W6Co16Ge6Si (Fm-3m)

The starting structure is that of Cr6Ni16Si7 (Fm-3m), with Ni replaced by Co, Cr replaced by W, and the Si on one of its sites replaced by Ge.

Method
VASP relaxed the atoms and the lattice in PBE, with PBE PAW potentials (Si, Co, Ge_d, W_sv), a 520 eV cutoff, Gaussian smearing of 0.1 eV and 4×4×4 k-points along the computed cell's own vectors. The spins are collinear and spin–orbit coupling is left out, so no moment has an orbital part. An atom's moment is the part within a sphere round it, so the atoms' moments needn't add up to the cell's.

Computing times, on virtual CPUs of a shared Intel Xeon server
Method | k-points | Work | Runs | Total CPU time
PBE (VASP) | 4×4×4 | 1 cell of 29 atoms, relaxed | 3 | 2.6 h
A total includes any relaxation, mostly from another method's geometry, and further runs for band edges, spin states, other properties or references, whose cells and meshes can differ.

The PBE formation energy is against the pure elements, each relaxed by the same method, and has no fitted corrections. In a test on known compounds, such values lay typically 0.05 eV per atom from measured enthalpies, and over 0.18 in one case of ten. It doesn't show whether the crystal is stable against other compounds.

Structure
The crystal is cubic, Fm-3m (No. 225), with a = 11.225 Å. These and the sites are of the conventional cell, and the computed one has 29 atoms.

Element | Site | Position | Spin moment in PBE (μB)
Si | 4b | 0, 0, 1/2 | 0.00
Co | 32f | 0.1628, 0.1628, 0.1628 | 0.00
Co | 32f | 0.1169, 0.1169, 0.3831 | 0.00
Ge | 24d | 0, 1/4, 1/4 | 0.00
W | 24e | 0, 0, 0.1976 | 0.00

Results
Net spin moment of the 29-atom cell: PBE gives 0.00 μB
Formation energy: PBE gives −0.067 eV/atom
Volume: PBE gives 12.19 Å³ per atom

In PBE the state given has no atom with a moment of 0.1 μB or more, and no gap or one of under 0.1 eV. Its spins started with sizes of 2.5 μB on Co. The crystal was relaxed from a start with parallel spins. No antiparallel start was tried, and one might keep its moments. The relaxation kept the symmetry of the atoms and their starting spins. Any distortions of under 0.02 Å were then averaged out.